Crystal record: MgLu2SiSe6 (R-3)

MgLu2SiSe6 was modelled from MgLa2SiO6 (R-3) by replacing O by Se, then replacing La by Lu.

The geometry is from r2SCAN (VASP, 500 eV cutoff) under symmetry constraints. Single-point runs followed with the hybrid HSE06 (VASP). Values from PBEsol (VASP) follow a separate relaxation.

Computing times, on virtual CPUs of a shared Intel Xeon server
Method | k-points | One run
r2SCAN (VASP) | 6×6×6 | not given
r2SCAN (GPAW) | 6×6×6 | 5.5 min on 8 CPUs
PBEsol (VASP) | 6×6×6 | not given
r2SCAN+D3(BJ) (GPAW) | 6×6×6 | 4.7 min on 8 CPUs
r2SCANh (VASP) | 3×3×3 | not given
HSE06 (VASP) | 3×3×3 | not given
One run is the wall time to compute the 10-atom cell from scratch, at fixed geometry with those k-points, plus any analysis of its bands, orbitals and charges, which differs between methods.

An atom moved by 1.0 Å as the cell relaxed, so its bonds may not be those that it was built with.

The crystal is trigonal (R-3). Its primitive cell in fractional coordinates:
a, b, c = 7.128, 7.128, 7.128 Å; α, β, γ = 57.34°, 57.34°, 57.34°
Se 0.2674 0.6101 0.8648
Se 0.7326 0.3899 0.1352
Se 0.8648 0.2674 0.6101
Se 0.1352 0.7326 0.3899
Se 0.6101 0.8648 0.2674
Se 0.3899 0.1352 0.7326
Mg 0 0 0
Si 0.5 0.5 0.5
Lu 0.3097 0.3097 0.3097
Lu 0.6903 0.6903 0.6903

Lu has 6 Se at 2.78 to 2.83 Å; Mg has 6 Se at 2.73 Å; Si has 6 Se at 2.50 Å.

Property | r2SCAN | HSE06 | PBEsol
Band gap (eV) | 1.04 | 1.40 | 0.75
Formation energy (eV/atom) | −1.301 | n/a | −1.126
Volume per atom (Å³) | 24.04 | n/a | 23.42
Harmonic-mean electron mass (m_e) | 0.264 | n/a | n/a
Harmonic-mean hole mass (m_e) | 0.26 | n/a | 0.19

In r2SCAN the gap is direct; the valence edge is mainly Se p; the conduction edge is mainly Se p and Si s.

At 0 K, the machine-learned potential SevenNet-l3i5 finds no imaginary vibration in a supercell of 80 atoms.